Relaxed structures: Fe5Co4Si3

In Fe5Co4Si3, every Co atom was replaced by Mn, Ni or Ru. Each began in the structure of Fe5Co4Si3, and the atoms and the lattice relaxed within its symmetry.

Fe5Co4Si3 (Imm2), spin-polarized, relaxed in r2SCAN:
{"group": "Imm2", "cell": {"a": 3.938, "b": 11.822, "c": 5.57}, "sites": [["Co", "2b", 0, 0.5, 0.25], ["Co", "2b", 0, 0.5, 0.7485], ["Co", "4d", 0, 0.1647, 0.7507], ["Fe", "2a", 0, 0, 0.0029], ["Fe", "4d", 0, 0.1668, 0.2499], ["Fe", "4d", 0, 0.3325, 0.9987], ["Si", "2a", 0, 0, 0.4978], ["Si", "4d", 0, 0.3321, 0.5011]]}

Fe5Co4Si3 (Imm2), spin-polarized, relaxed in HSE06 (doubtful: the cells may differ in a second way, such as a distortion that only some of them made, so their differences needn't come from the stated change):
{"group": "Imm2", "cell": {"a": 3.935, "b": 11.808, "c": 5.866}, "sites": [["Co", "2b", 0, 0.5, 0.2506], ["Co", "2b", 0, 0.5, 0.7497], ["Co", "4d", 0, 0.1691, 0.7498], ["Fe", "2a", 0, 0, 0.9919], ["Fe", "4d", 0, 0.1625, 0.249], ["Fe", "4d", 0, 0.3342, 0.0053], ["Si", "2a", 0, 0, 0.5135], ["Si", "4d", 0, 0.333, 0.4931]]}

Fe5Co4Si3 (Imm2), spin-polarized, relaxed in HISS:
{"group": "Imm2", "cell": {"a": 3.978, "b": 12.13, "c": 5.617}, "sites": [["Co", "2b", 0, 0.5, 0.2473], ["Co", "2b", 0, 0.5, 0.7454], ["Co", "4d", 0, 0.1659, 0.75], ["Fe", "2a", 0, 0, 0.9904], ["Fe", "4d", 0, 0.1677, 0.2521], ["Fe", "4d", 0, 0.3339, 0.0037], ["Si", "2a", 0, 0, 0.4968], ["Si", "4d", 0, 0.3397, 0.5042]]}

Mn4Fe5Si3 (Imm2), spin-polarized, relaxed in PBEsol:
{"group": "Imm2", "cell": {"a": 3.906, "b": 11.717, "c": 5.526}, "sites": [["Fe", "2a", 0, 0, 0.0007], ["Fe", "4d", 0, 0.1668, 0.7509], ["Fe", "4d", 0, 0.3336, 0.0001], ["Mn", "2b", 0, 0.5, 0.2498], ["Mn", "2b", 0, 0.5, 0.7482], ["Mn", "4d", 0, 0.1655, 0.2498], ["Si", "2a", 0, 0, 0.5031], ["Si", "4d", 0, 0.3321, 0.4983]]}

Mn4Fe5Si3 (Imm2), spin-polarized, relaxed in HSE06:
{"group": "Imm2", "cell": {"a": 4.164, "b": 12.486, "c": 5.879}, "sites": [["Fe", "2a", 0, 0, 0.9806], ["Fe", "4d", 0, 0.1677, 0.7497], ["Fe", "4d", 0, 0.3277, 0.009], ["Mn", "2b", 0, 0.5, 0.2489], ["Mn", "2b", 0, 0.5, 0.7502], ["Mn", "4d", 0, 0.1626, 0.2508], ["Si", "2a", 0, 0, 0.5113], ["Si", "4d", 0, 0.3303, 0.495]]}

Mn4Fe5Si3 (Imm2), spin-polarized, relaxed in HISS:
{"group": "Imm2", "cell": {"a": 4.2, "b": 12.831, "c": 6.028}, "sites": [["Fe", "2a", 0, 0, 0.9689], ["Fe", "4d", 0, 0.1696, 0.7588], ["Fe", "4d", 0, 0.3316, 0.0159], ["Mn", "2b", 0, 0.5, 0.2471], ["Mn", "2b", 0, 0.5, 0.7377], ["Mn", "4d", 0, 0.1588, 0.2533], ["Si", "2a", 0, 0, 0.5146], ["Si", "4d", 0, 0.3275, 0.4879]]}

Fe5Ni4Si3 (Imm2), spin-polarized, unstable to distortion according to a learned potential, relaxed in PBEsol:
{"group": "Imm2", "cell": {"a": 3.939, "b": 11.81, "c": 5.572}, "sites": [["Fe", "2a", 0, 0, 0.0007], ["Fe", "4d", 0, 0.1653, 0.75], ["Fe", "4d", 0, 0.3335, 0.9992], ["Ni", "2b", 0, 0.5, 0.252], ["Ni", "2b", 0, 0.5, 0.7492], ["Ni", "4d", 0, 0.1694, 0.2495], ["Si", "2a", 0, 0, 0.4976], ["Si", "4d", 0, 0.3334, 0.5015]]}

Fe5Ni4Si3 (Imm2), spin-polarized, unstable to distortion according to a learned potential, relaxed in HSE06:
{"group": "Imm2", "cell": {"a": 4.007, "b": 12.0, "c": 5.658}, "sites": [["Fe", "2b", 0, 0.5, 0.9988], ["Fe", "4d", 0, 0.1667, 0.0001], ["Fe", "4d", 0, 0.3342, 0.7506], ["Ni", "2a", 0, 0, 0.254], ["Ni", "2a", 0, 0, 0.7452], ["Ni", "4d", 0, 0.332, 0.25], ["Si", "2b", 0, 0.5, 0.4952], ["Si", "4d", 0, 0.1662, 0.5027]]}

Fe5Ni4Si3 (Imm2), spin-polarized, unstable to distortion according to a learned potential, relaxed in HISS:
{"group": "Imm2", "cell": {"a": 4.02, "b": 12.161, "c": 5.614}, "sites": [["Fe", "2a", 0, 0, 0.9987], ["Fe", "4d", 0, 0.1632, 0.2524], ["Fe", "4d", 0, 0.3323, 0.9993], ["Ni", "2b", 0, 0.5, 0.2433], ["Ni", "2b", 0, 0.5, 0.7486], ["Ni", "4d", 0, 0.1673, 0.7536], ["Si", "2a", 0, 0, 0.5038], ["Si", "4d", 0, 0.3335, 0.4976]]}

Fe5Ru4Si3 (Imm2), spin-polarized, relaxed in PBEsol:
{"group": "Imm2", "cell": {"a": 4.068, "b": 12.192, "c": 5.748}, "sites": [["Fe", "2a", 0, 0, 0.0143], ["Fe", "4d", 0, 0.1669, 0.2503], ["Fe", "4d", 0, 0.3288, 0.9935], ["Ru", "2b", 0, 0.5, 0.2491], ["Ru", "2b", 0, 0.5, 0.7517], ["Ru", "4d", 0, 0.1656, 0.7488], ["Si", "2a", 0, 0, 0.4941], ["Si", "4d", 0, 0.3313, 0.5027]]}

Fe5Ru4Si3 (Imm2), spin-polarized, relaxed in HSE06:
{"group": "Imm2", "cell": {"a": 4.09, "b": 12.366, "c": 5.902}, "sites": [["Fe", "2b", 0, 0.5, 0.0118], ["Fe", "4d", 0, 0.166, 0.9928], ["Fe", "4d", 0, 0.3346, 0.2473], ["Ru", "2a", 0, 0, 0.2528], ["Ru", "2a", 0, 0, 0.7533], ["Ru", "4d", 0, 0.3294, 0.7485], ["Si", "2b", 0, 0.5, 0.5181], ["Si", "4d", 0, 0.1661, 0.4934]]}

Fe5Ru4Si3 (Imm2), spin-polarized, relaxed in HISS:
{"group": "Imm2", "cell": {"a": 4.08, "b": 12.359, "c": 5.871}, "sites": [["Fe", "2a", 0, 0, 0.9877], ["Fe", "4d", 0, 0.1661, 0.7528], ["Fe", "4d", 0, 0.3343, 0.008], ["Ru", "2b", 0, 0.5, 0.2469], ["Ru", "2b", 0, 0.5, 0.7468], ["Ru", "4d", 0, 0.1701, 0.2513], ["Si", "2a", 0, 0, 0.4813], ["Si", "4d", 0, 0.3342, 0.5065]]}

Fe5Ru4Si3 (Imm2), held on the lattice of Fe5Co4Si3, spin-polarized, relaxed in r2SCAN:
{"group": "Imm2", "cell": {"a": 3.938, "b": 11.822, "c": 5.571}, "sites": [["Fe", "2a", 0, 0, 0.0133], ["Fe", "4d", 0, 0.1669, 0.2504], ["Fe", "4d", 0, 0.3292, 0.9938], ["Ru", "2b", 0, 0.5, 0.249], ["Ru", "2b", 0, 0.5, 0.7514], ["Ru", "4d", 0, 0.1657, 0.7492], ["Si", "2a", 0, 0, 0.4936], ["Si", "4d", 0, 0.3312, 0.503]]}

Fe5Ru4Si3 (Imm2), held on the lattice of Fe5Co4Si3, spin-polarized, relaxed in PBEsol:
{"group": "Imm2", "cell": {"a": 3.919, "b": 11.757, "c": 5.541}, "sites": [["Fe", "2a", 0, 0, 0.0141], ["Fe", "4d", 0, 0.1672, 0.2503], ["Fe", "4d", 0, 0.3286, 0.9936], ["Ru", "2b", 0, 0.5, 0.249], ["Ru", "2b", 0, 0.5, 0.7516], ["Ru", "4d", 0, 0.1648, 0.749], ["Si", "2a", 0, 0, 0.4912], ["Si", "4d", 0, 0.3304, 0.5042]]}

Fe5Ru4Si3 (Imm2), held on the lattice of Fe5Co4Si3, spin-polarized, relaxed in HSE06 (doubtful: the cells may differ in a second way, such as a distortion that only some of them made, so their differences needn't come from the stated change):
{"group": "Imm2", "cell": {"a": 3.935, "b": 11.802, "c": 5.869}, "sites": [["Fe", "2b", 0, 0.5, 0.9911], ["Fe", "4d", 0, 0.1677, 0.0043], ["Fe", "4d", 0, 0.3346, 0.7512], ["Ru", "2a", 0, 0, 0.247], ["Ru", "2a", 0, 0, 0.7476], ["Ru", "4d", 0, 0.3295, 0.2523], ["Si", "2b", 0, 0.5, 0.4895], ["Si", "4d", 0, 0.167, 0.5047]]}

Fe5Ru4Si3 (Imm2), held on the lattice of Fe5Co4Si3, spin-polarized, relaxed in HISS:
{"group": "Imm2", "cell": {"a": 3.981, "b": 12.14, "c": 5.605}, "sites": [["Fe", "2a", 0, 0, 0.012], ["Fe", "4d", 0, 0.1667, 0.2479], ["Fe", "4d", 0, 0.3341, 0.991], ["Ru", "2b", 0, 0.5, 0.2525], ["Ru", "2b", 0, 0.5, 0.7522], ["Ru", "4d", 0, 0.1692, 0.7493], ["Si", "2a", 0, 0, 0.5115], ["Si", "4d", 0, 0.3337, 0.4976]]}
